Ni2CuPb (I4/mmm)

This crystal was derived from Ni2CuGe (I4/mmm) by replacing Ge by Pb.

Our DFT code relaxed the cell in r2SCAN, with our DFT code's soft PAW datasets, plane waves to 500 eV, Gaussian smearing of 0.1 eV. A copy was also relaxed with the hybrid HSE06 (our DFT code), PBEsol (our DFT code) and the machine-learned potential PET-OMat-S.

Computing times, on virtual CPUs of a shared AMD EPYC server
Method | k-points | One run
r2SCAN (our DFT code) | 13×13×13 | 43 s on 1 CPU
r2SCAN (VASP) | 13×13×13 | not given
PBEsol (our DFT code) | 13×13×13 | 34 s on 1 CPU
MS2 (VASP) | 13×13×13 | not given
HSE06 (our DFT code) | 11×11×11 | 36 s on 8 CPUs
PET-OMat-S | n/a | under 1 s on 1 CPU
One run is the wall time to compute the 4-atom cell from scratch, at fixed geometry with those k-points, plus any analysis of its bands, orbitals and charges, which differs between methods.

The properties listed below are for a state with no moment on Ni. The Fermi velocity is from interpolated bands, which at times puts it 10 to 20% too low. HSE06 tends to make a metal's bands too wide and its moments too large, so a GGA is often nearer to measurement. The density of states is a broadened average over interpolated bands, and can be 20% or more from the value at the Fermi level itself.

The crystal is tetragonal, I4/mmm (No. 139), with a = 3.924 Å, c = 7.132 Å. Its sites are Ni 4d (0, 1/2, 1/4); Cu 2a (0, 0, 0); Pb 2b (0, 0, 1/2).

Property | r2SCAN | HSE06 | PBEsol | PET-OMat-S
Formation energy (eV/atom) | 0.184 | 0.095 | 0.143 | 0.168
Volume per atom (Å³) | 13.73 | 13.78 | 13.54 | 14.15
Bulk modulus (GPa) | n/a | n/a | 154 | 128
Density of states at E_F (states/eV per atom) | 0.58 | 0.46 | 0.60 | n/a
Shear modulus (GPa) | n/a | n/a | 39 | 32
Debye temperature from elasticity (K) | n/a | n/a | 255 | 234
Highest phonon at Γ (cm⁻¹) | 212 | 209 | 218 | 206
Mean Fermi velocity (10⁵ m/s) | 5.1 | 6.5 | 4.9 | n/a

It has no band gap in r2SCAN, and the states at the Fermi level are mainly Ni d. It has none in HSE06 either. Local-orbital PBEsol in the program SIESTA has no result, as its relaxation didn't settle in 14 steps.

At 0 K, r2SCAN finds no imaginary vibration at the zone centre. In r2SCAN it is unstable against its elements.